SrCaCu4O6 (P21/m)

This crystal was modelled from CaCu2O3 (Pmmn) by making a 2 + 2 superlattice of Ca and Pb (100) planes, then replacing Pb by Sr. Relaxed with PBEsol (VASP) in place of PBEsol (our DFT code), this cell has proportions that differ by 2%, so its geometry is uncertain.

Structure relaxed by r2SCAN in our DFT code. Also run on that structure: the hybrid HSE06 (VASP). Relaxed separately: PBEsol (our DFT code).

Computing times, on virtual CPUs of a shared AMD EPYC server
Method | k-points | One run
r2SCAN (our DFT code) | 6×3×2 | 2.7 min on 1 CPU
PBEsol (our DFT code) | 6×3×2 | 80 s on 1 CPU
r2SCAN+rVV10 (our DFT code) | 6×3×2 | 35 s on 2 CPUs
r2SCAN0 (VASP) | 3×2×1 | not given
HSE06 (VASP) | 3×2×1 | not given
PBEsol+DMFT (w2dynamics) | 10×4×4 | not given
One run is the wall time to compute the 24-atom cell from scratch, at fixed geometry with those k-points, plus any analysis of its bands, orbitals and charges, which differs between methods. DMFT's k-points and times are for primitive cells, which can have fewer atoms, and one run covers its bands and all the iterations of its loop.

data_SrCaCu4O6
_symmetry_space_group_name_H-M 'P21/m'
_symmetry_Int_Tables_number 11
_cell_length_a 3.593
_cell_length_b 9.908
_cell_length_c 8.846
_cell_angle_alpha 90
_cell_angle_beta 91.67
_cell_angle_gamma 90
loop_
_atom_site_label
_atom_site_fract_x
_atom_site_fract_y
_atom_site_fract_z
O1 0.1313 0.75 0.1115
O2 0.7171 0.25 0.3936
O3 0.609 0.0787 0.0985
O4 0.5401 0.0972 0.6768
Sr1 0.1049 0.25 0.1584
Ca1 0.0337 0.25 0.6309
Cu1 0.3999 0.5913 0.1132
Cu2 0.5791 0.0721 0.3811

Sr has 6 O at 2.51 to 2.55 Å; Ca has 6 O at 2.36 to 2.39 Å.

At 0 K, PBEsol finds no imaginary vibration at the zone centre.

Property | Method and value
Band gap (eV) | r2SCAN gives 0.15, HSE06 gives 0.42, PBEsol gives 0.15
Formation energy (eV/atom) | r2SCAN gives −1.514, PBEsol gives −1.384
Volume per atom (Å³) | r2SCAN gives 13.12, PBEsol gives 12.97
Bulk modulus (GPa) | r2SCAN gives 62, PBEsol gives 61
Shear modulus (GPa) | r2SCAN gives 24, PBEsol gives 23
Debye temperature from elasticity (K) | r2SCAN gives 309, PBEsol gives 303

The hybrid r2SCAN0 in our DFT code has no result, as it relaxes the parent to another structure. The hybrid HSE06 in our DFT code has no result, as its relaxation didn't settle in 14 steps. Dynamical mean-field theory (PBEsol+DMFT in w2dynamics; U = 9.4 eV and J = 0.98 eV on Cu d; a static U of 8 eV on O p) describes the paramagnet at 600 K. Such results depend on U and J, and a gap is typically 0.6 eV off. The paramagnet is an insulator, whose states are 46% Cu d just below the gap and 41% just above. It has a gap of about 1.1 eV and no large unscreened d moment. These are doubtful, since the loop parted the Cu sites' d counts by 0.4 electrons, which may be an artefact of its fixed density.